Relaxed structures: ScTaGa2As2

In ScTaGa2As2, a fraction x of the Sc atoms was replaced by Y. Every composition used one cell of 12 atoms with 2 of these sites, and the atoms and the lattice relaxed.

YTaGa2As2 (F222), relaxed in PBEsol (GPAW):
{"group": "F222", "cell": {"a": 5.216, "b": 8.944, "c": 9.17}, "sites": [["As", "8i", 0.25, 0.0907, 0.25], ["Ga", "8f", 0, 0.161, 0], ["Ta", "4b", 0, 0, 0.5], ["Y", "4d", 0.25, 0.25, 0.75]]}
